Relaxed structures: BaUO4

In BaUO4, one Ba atom in 4 was replaced by Sr or Pb. All runs used one cell of 24 atoms, in which the atoms and the lattice relaxed.

BaUO4 (Pbcm), relaxed in HSE06 (our DFT code):
{"group": "Pbcm", "cell": {"a": 5.756, "b": 8.154, "c": 8.239}, "sites": [["Ba", "4d", 0.4778, 0.1987, 0.25], ["O", "4c", 0.1499, 0.25, 0], ["O", "4d", 0.1225, 0.5277, 0.25], ["O", "8e", 0.2905, 0.5741, 0.5703], ["U", "4a", 0, 0, 0]]}

BaUO4 (Pbcm), relaxed in r2SCAN (our DFT code):
{"group": "Pbcm", "cell": {"a": 5.795, "b": 8.146, "c": 8.249}, "sites": [["Ba", "4d", 0.4799, 0.1963, 0.25], ["O", "4c", 0.1497, 0.25, 0], ["O", "4d", 0.1205, 0.527, 0.25], ["O", "8e", 0.2944, 0.5756, 0.5697], ["U", "4a", 0, 0, 0]]}

BaUO4 (Pbcm), relaxed in SCAN+rVV10 (VASP):
{"group": "Pbcm", "cell": {"a": 5.78, "b": 8.079, "c": 8.186}, "sites": [["Ba", "4d", 0.4809, 0.1947, 0.25], ["O", "4c", 0.1485, 0.25, 0], ["O", "4d", 0.1181, 0.5261, 0.25], ["O", "8e", 0.2975, 0.5767, 0.5689], ["U", "4a", 0, 0, 0]]}

Sr substituting for Ba in BaUO4 (Pbcm), 1 in 4, relaxed in HSE06 (our DFT code):
24
Lattice="5.691 -0.0804 0 -0.1105 8.1057 0 0 0 8.2025" pbc="T T T"
U 0.011 0.016 0.02
U 5.618 3.952 0.014
O 0.875 2.025 0.177
O 3.95 3.329 0.597
O 1.561 7.518 0.623
O 4.851 0.057 2.051
Sr 2.762 1.513 2.051
O 0.528 4.439 2.051
Ba 2.934 5.644 2.051
O 3.95 3.329 3.504
O 1.561 7.518 3.478
O 0.875 2.025 3.924
U 0.011 0.016 4.082
U 5.618 3.952 4.087
O 4.751 5.997 4.194
O 4.055 0.558 4.692
O 1.598 4.637 4.66
Ba 2.621 2.364 6.152
O 5.007 3.597 6.152
Ba 2.858 6.482 6.152
O 0.679 8.039 6.152
O 4.055 0.558 7.612
O 1.598 4.637 7.644
O 4.751 5.997 8.109

Sr substituting for Ba in BaUO4 (Pbcm), 1 in 4, relaxed in PBEsol (our DFT code):
24
Lattice="5.6995 -0.094 0 -0.1313 8.0199 0 0 0 8.1339" pbc="T T T"
U 0.011 0.015 0.02
U 5.615 3.894 0.014
O 0.869 2.004 0.23
O 3.903 3.271 0.597
O 1.583 7.408 0.612
O 4.853 -0.021 2.033
Sr 2.794 1.444 2.033
O 0.474 4.456 2.033
Ba 2.917 5.547 2.033
O 3.903 3.271 3.47
O 1.583 7.408 3.455
O 0.869 2.004 3.837
U 0.011 0.015 4.047
U 5.615 3.894 4.053
O 4.744 5.919 4.211
O 4.026 0.572 4.647
O 1.633 4.592 4.62
O 0.794 -0.004 6.1
Ba 2.626 2.361 6.1
O 5.047 3.485 6.1
Ba 2.807 6.453 6.1
O 4.026 0.572 7.554
O 1.633 4.592 7.58
O 4.744 5.919 7.99

Sr substituting for Ba in BaUO4 (Pbcm), 1 in 4, relaxed in r2SCAN (our DFT code):
24
Lattice="5.731 -0.0929 0 -0.1293 8.0883 0 0 0 8.1993" pbc="T T T"
U 0.011 0.016 0.021
U 5.648 3.929 0.015
O 0.874 2.021 0.228
O 3.942 3.303 0.595
O 1.578 7.483 0.614
O 4.881 -0.011 2.05
Sr 2.803 1.47 2.05
O 0.478 4.483 2.05
Ba 2.94 5.606 2.05
O 3.942 3.303 3.505
O 1.578 7.483 3.486
O 0.874 2.021 3.872
U 0.011 0.016 4.078
U 5.648 3.929 4.084
O 4.777 5.971 4.237
O 1.627 4.627 4.649
O 4.062 0.569 4.676
O 0.793 -0.01 6.149
Ba 2.638 2.372 6.149
O 5.078 3.526 6.149
Ba 2.832 6.495 6.149
O 4.062 0.569 7.623
O 1.627 4.627 7.65
O 4.777 5.971 8.062

Sr substituting for Ba in BaUO4 (Pbcm), 1 in 4, relaxed in SCAN+rVV10 (VASP):
24
Lattice="5.7191 -0.0989 0 -0.1386 8.0221 0 0 0 8.1301" pbc="T T T"
U 0.012 0.014 0.021
U 5.629 3.889 0.015
O 0.856 2.005 0.253
O 3.908 3.269 0.584
O 1.584 7.41 0.6
O 4.88 -0.055 2.033
Sr 2.809 1.434 2.033
O 0.437 4.477 2.033
Ba 2.929 5.542 2.033
O 3.908 3.269 3.481
O 1.584 7.41 3.465
O 0.856 2.005 3.812
U 0.012 0.014 4.044
U 5.629 3.889 4.05
O 4.771 5.915 4.226
O 4.038 0.574 4.626
O 1.637 4.591 4.6
O 0.788 0.021 6.098
Ba 2.631 2.359 6.098
O 5.086 3.469 6.098
Ba 2.809 6.451 6.098
O 4.038 0.574 7.569
O 1.637 4.591 7.595
O 4.771 5.915 7.969

Pb substituting for Ba in BaUO4 (Pbcm), 1 in 4, relaxed in HSE06 (our DFT code):
24
Lattice="5.7646 -0.0191 0 -0.0263 8.0965 0 0 0 8.2456" pbc="T T T"
U 5.733 4.024 -0.001
O 4.874 6.038 0.054
O 4.052 3.34 0.601
O 1.643 7.503 0.581
O 4.994 0.349 2.061
Pb 3.096 1.63 2.061
O 0.615 4.285 2.061
Ba 2.945 5.616 2.061
O 4.052 3.34 3.522
O 1.643 7.503 3.542
U 0.022 0.008 4.135
U 5.733 4.024 4.123
O 4.874 6.038 4.069
O 0.806 2.053 4.254
O 4.121 0.552 4.74
O 1.648 4.668 4.684
Ba 2.735 2.422 6.184
O 4.984 3.905 6.184
Ba 3.021 6.44 6.184
O 0.7 7.814 6.184
O 4.121 0.552 7.628
O 1.648 4.668 7.684
O 0.806 2.053 8.114
U 0.022 0.008 8.233

Pb substituting for Ba in BaUO4 (Pbcm), 1 in 4, relaxed in PBEsol (our DFT code):
24
Lattice="5.7487 -0.0242 0 -0.0336 8.0301 0 0 0 8.1865" pbc="T T T"
U 5.713 3.988 -0.001
O 4.85 5.988 0.043
O 4.001 3.291 0.603
O 1.678 7.415 0.579
O 4.989 0.307 2.047
Pb 3.029 1.582 2.047
O 0.605 4.258 2.047
Ba 2.928 5.553 2.047
O 4.001 3.291 3.49
O 1.678 7.415 3.514
U 0.021 0.009 4.097
U 5.713 3.988 4.094
O 4.85 5.988 4.05
O 0.825 2.032 4.195
O 4.07 0.568 4.712
O 1.683 4.641 4.655
Ba 2.739 2.423 6.14
O 4.98 3.857 6.14
Ba 2.982 6.428 6.14
O 0.681 7.768 6.14
O 4.07 0.568 7.568
O 1.683 4.641 7.625
O 0.825 2.032 8.085
U 0.021 0.009 8.182

Pb substituting for Ba in BaUO4 (Pbcm), 1 in 4, relaxed in r2SCAN (our DFT code):
24
Lattice="5.7873 -0.0258 0 -0.0358 8.0912 0 0 0 8.2495" pbc="T T T"
U 5.75 4.015 0
O 4.887 6.03 0.042
O 4.04 3.316 0.604
O 1.667 7.48 0.577
O 5.013 0.318 2.062
Pb 3.079 1.612 2.062
O 0.598 4.292 2.062
Ba 2.951 5.606 2.062
O 4.04 3.316 3.521
O 1.667 7.48 3.548
U 0.022 0.01 4.13
U 5.75 4.015 4.124
O 4.887 6.03 4.083
O 0.82 2.049 4.228
O 4.114 0.563 4.738
O 1.676 4.669 4.683
Ba 2.749 2.425 6.187
O 5.018 3.882 6.187
Ba 3.007 6.461 6.187
O 0.686 7.836 6.187
O 4.114 0.563 7.636
O 1.676 4.669 7.691
O 0.82 2.049 8.146
U 0.022 0.01 8.244

Pb substituting for Ba in BaUO4 (Pbcm), 1 in 4, relaxed in SCAN+rVV10 (VASP):
24
Lattice="5.7611 -0.0256 0 -0.0357 8.0304 0 0 0 8.1871" pbc="T T T"
U 5.724 3.984 0.001
O 4.873 5.986 0.045
O 4.007 3.283 0.595
O 1.685 7.421 0.572
O 4.994 0.304 2.047
Pb 3.029 1.588 2.047
O 0.59 4.252 2.047
Ba 2.935 5.558 2.047
O 4.007 3.283 3.498
O 1.685 7.421 3.522
O 4.873 5.986 4.048
U 0.021 0.01 4.095
U 5.724 3.984 4.092
O 0.815 2.032 4.189
O 1.689 4.639 4.64
O 4.076 0.566 4.703
Ba 2.747 2.416 6.14
O 5.003 3.867 6.14
Ba 2.996 6.418 6.14
O 0.666 7.779 6.14
O 4.076 0.566 7.577
O 1.689 4.639 7.641
O 0.815 2.032 8.091
U 0.021 0.01 8.186
